Relaxed structures: WMo3S6Se2

Biaxial strain was applied to WMo3S6Se2 in the (0001) plane. Positive strain is tensile. The atoms and the rest of the lattice relaxed, so that the only stress is the imposed one.

WMo3S6Se2 (P3m1), +1% biaxial strain in the (0001) plane, relaxed in PBE+D3(BJ) (GPAW):
{"group": "P3m1", "cell": {"a": 3.212, "c": 24.377}, "sites": [["Mo", "1a", 0, 0, 0.1217], ["Mo", "1c", "2/3", "1/3", 0.3764], ["Mo", "1c", "2/3", "1/3", 0.8762], ["S", "1a", 0, 0, 0.4392], ["S", "1a", 0, 0, 0.8127], ["S", "1a", 0, 0, 0.9395], ["S", "1c", "2/3", "1/3", 0.0583], ["S", "1c", "2/3", "1/3", 0.1851], ["S", "1c", "2/3", "1/3", 0.6939], ["Se", "1a", 0, 0, 0.3063], ["Se", "1c", "2/3", "1/3", 0.5601], ["W", "1a", 0, 0, 0.6307]]}

WMo3S6Se2 (P3m1), +2% biaxial strain in the (0001) plane, relaxed in PBE+D3(BJ) (GPAW):
{"group": "P3m1", "cell": {"a": 3.244, "c": 24.297}, "sites": [["Mo", "1a", 0, 0, 0.1218], ["Mo", "1c", "2/3", "1/3", 0.3763], ["Mo", "1c", "2/3", "1/3", 0.8762], ["S", "1a", 0, 0, 0.4389], ["S", "1a", 0, 0, 0.8129], ["S", "1a", 0, 0, 0.9393], ["S", "1c", "2/3", "1/3", 0.0586], ["S", "1c", "2/3", "1/3", 0.185], ["S", "1c", "2/3", "1/3", 0.6936], ["Se", "1a", 0, 0, 0.3065], ["Se", "1c", "2/3", "1/3", 0.5603], ["W", "1a", 0, 0, 0.6306]]}

WMo3S6Se2 (P3m1), +3% biaxial strain in the (0001) plane, relaxed in PBE+D3(BJ) (GPAW):
{"group": "P3m1", "cell": {"a": 3.275, "c": 24.204}, "sites": [["Mo", "1a", 0, 0, 0.1218], ["Mo", "1c", "2/3", "1/3", 0.3764], ["Mo", "1c", "2/3", "1/3", 0.876], ["S", "1a", 0, 0, 0.4388], ["S", "1a", 0, 0, 0.8129], ["S", "1a", 0, 0, 0.939], ["S", "1c", "2/3", "1/3", 0.0588], ["S", "1c", "2/3", "1/3", 0.1848], ["S", "1c", "2/3", "1/3", 0.6934], ["Se", "1a", 0, 0, 0.3067], ["Se", "1c", "2/3", "1/3", 0.5606], ["W", "1a", 0, 0, 0.6307]]}

WMo3S6Se2 (P3m1), +3% biaxial strain in the (0001) plane, other dimensions held, relaxed in PBE+D3(BJ) (GPAW):
{"group": "P3m1", "cell": {"a": 3.275, "c": 24.46}, "sites": [["Mo", "1a", 0, 0, 0.1219], ["Mo", "1c", "2/3", "1/3", 0.3765], ["Mo", "1c", "2/3", "1/3", 0.8759], ["S", "1a", 0, 0, 0.4383], ["S", "1a", 0, 0, 0.8135], ["S", "1a", 0, 0, 0.9383], ["S", "1c", "2/3", "1/3", 0.0595], ["S", "1c", "2/3", "1/3", 0.1843], ["S", "1c", "2/3", "1/3", 0.6927], ["Se", "1a", 0, 0, 0.3075], ["Se", "1c", "2/3", "1/3", 0.5611], ["W", "1a", 0, 0, 0.6305]]}
